Relaxed structures: BaZnAlSi2

In BaZnAlSi2, every Al atom was replaced by Ga, Ge or Sn. Each began in the structure of BaZnAlSi2, and the atoms and the lattice relaxed within its symmetry.

BaZnAlSi2 (I-4m2), relaxed in rev-vdW-DF2 (CP2K):
{"group": "I-4m2", "cell": {"a": 4.556, "c": 10.243}, "sites": [["Al", "2d", 0, 0.5, 0.75], ["Ba", "2a", 0, 0, 0], ["Si", "4e", 0, 0, 0.3759], ["Zn", "2c", 0, 0.5, 0.25]]}

BaZnGaSi2 (I-4m2), relaxed in PBEsol (our DFT code):
{"group": "I-4m2", "cell": {"a": 4.579, "c": 9.686}, "sites": [["Ba", "2a", 0, 0, 0], ["Ga", "2d", 0, 0.5, 0.75], ["Si", "4e", 0, 0, 0.3752], ["Zn", "2c", 0, 0.5, 0.25]]}

BaZnGaSi2 (I-4m2), relaxed in r2SCAN+SOC (our DFT code):
{"group": "I-4m2", "cell": {"a": 4.629, "c": 9.797}, "sites": [["Ba", "2a", 0, 0, 0], ["Ga", "2d", 0, 0.5, 0.75], ["Si", "4e", 0, 0, 0.3757], ["Zn", "2c", 0, 0.5, 0.25]]}

BaZnGaSi2 (I-4m2), relaxed in rev-vdW-DF2 (CP2K):
{"group": "I-4m2", "cell": {"a": 4.673, "c": 9.844}, "sites": [["Ba", "2a", 0, 0, 0], ["Ga", "2d", 0, 0.5, 0.75], ["Si", "4e", 0, 0, 0.3757], ["Zn", "2c", 0, 0.5, 0.25]]}

BaZnGeSi2 (I-4m2), relaxed in PBEsol (our DFT code):
{"group": "I-4m2", "cell": {"a": 4.694, "c": 9.354}, "sites": [["Ba", "2a", 0, 0, 0], ["Ge", "2d", 0, 0.5, 0.75], ["Si", "4e", 0, 0, 0.3707], ["Zn", "2c", 0, 0.5, 0.25]]}

BaZnGeSi2 (I-4m2), relaxed in r2SCAN+SOC (our DFT code):
{"group": "I-4m2", "cell": {"a": 4.747, "c": 9.465}, "sites": [["Ba", "2a", 0, 0, 0], ["Ge", "2d", 0, 0.5, 0.75], ["Si", "4e", 0, 0, 0.3712], ["Zn", "2c", 0, 0.5, 0.25]]}

BaZnGeSi2 (I-4m2), relaxed in rev-vdW-DF2 (CP2K):
{"group": "I-4m2", "cell": {"a": 4.796, "c": 9.577}, "sites": [["Ba", "2a", 0, 0, 0], ["Ge", "2d", 0, 0.5, 0.75], ["Si", "4e", 0, 0, 0.372], ["Zn", "2c", 0, 0.5, 0.25]]}

BaZnSnSi2 (I-4m2), relaxed in PBEsol (our DFT code):
{"group": "I-4m2", "cell": {"a": 4.875, "c": 9.569}, "sites": [["Ba", "2a", 0, 0, 0], ["Si", "4e", 0, 0, 0.3743], ["Sn", "2d", 0, 0.5, 0.75], ["Zn", "2c", 0, 0.5, 0.25]]}

BaZnSnSi2 (I-4m2), relaxed in r2SCAN+SOC (our DFT code):
{"group": "I-4m2", "cell": {"a": 4.931, "c": 9.675}, "sites": [["Ba", "2a", 0, 0, 0], ["Si", "4e", 0, 0, 0.3748], ["Sn", "2d", 0, 0.5, 0.75], ["Zn", "2c", 0, 0.5, 0.25]]}

BaZnSnSi2 (I-4m2), relaxed in rev-vdW-DF2 (CP2K):
{"group": "I-4m2", "cell": {"a": 4.992, "c": 9.77}, "sites": [["Ba", "2a", 0, 0, 0], ["Si", "4e", 0, 0, 0.3756], ["Sn", "2d", 0, 0.5, 0.75], ["Zn", "2c", 0, 0.5, 0.25]]}

BaZnSnSi2 (I-4m2), held on the lattice of BaZnAlSi2, relaxed in r2SCAN (our DFT code):
{"group": "I-4m2", "cell": {"a": 4.524, "c": 10.231}, "sites": [["Ba", "2a", 0, 0, 0], ["Si", "4e", 0, 0, 0.3811], ["Sn", "2d", 0, 0.5, 0.75], ["Zn", "2c", 0, 0.5, 0.25]]}

BaZnSnSi2 (I-4m2), held on the lattice of BaZnAlSi2, relaxed in PBEsol (our DFT code):
{"group": "I-4m2", "cell": {"a": 4.449, "c": 10.235}, "sites": [["Ba", "2a", 0, 0, 0], ["Si", "4e", 0, 0, 0.3833], ["Sn", "2d", 0, 0.5, 0.75], ["Zn", "2c", 0, 0.5, 0.25]]}

BaZnSnSi2 (I-4m2), held on the lattice of BaZnAlSi2, relaxed in r2SCAN+SOC (our DFT code):
{"group": "I-4m2", "cell": {"a": 4.528, "c": 10.212}, "sites": [["Ba", "2a", 0, 0, 0], ["Si", "4e", 0, 0, 0.3809], ["Sn", "2d", 0, 0.5, 0.75], ["Zn", "2c", 0, 0.5, 0.25]]}

BaZnSnSi2 (I-4m2), held on the lattice of BaZnAlSi2, relaxed in rev-vdW-DF2 (CP2K):
{"group": "I-4m2", "cell": {"a": 4.557, "c": 10.242}, "sites": [["Ba", "2a", 0, 0, 0], ["Si", "4e", 0, 0, 0.3824], ["Sn", "2d", 0, 0.5, 0.75], ["Zn", "2c", 0, 0.5, 0.25]]}
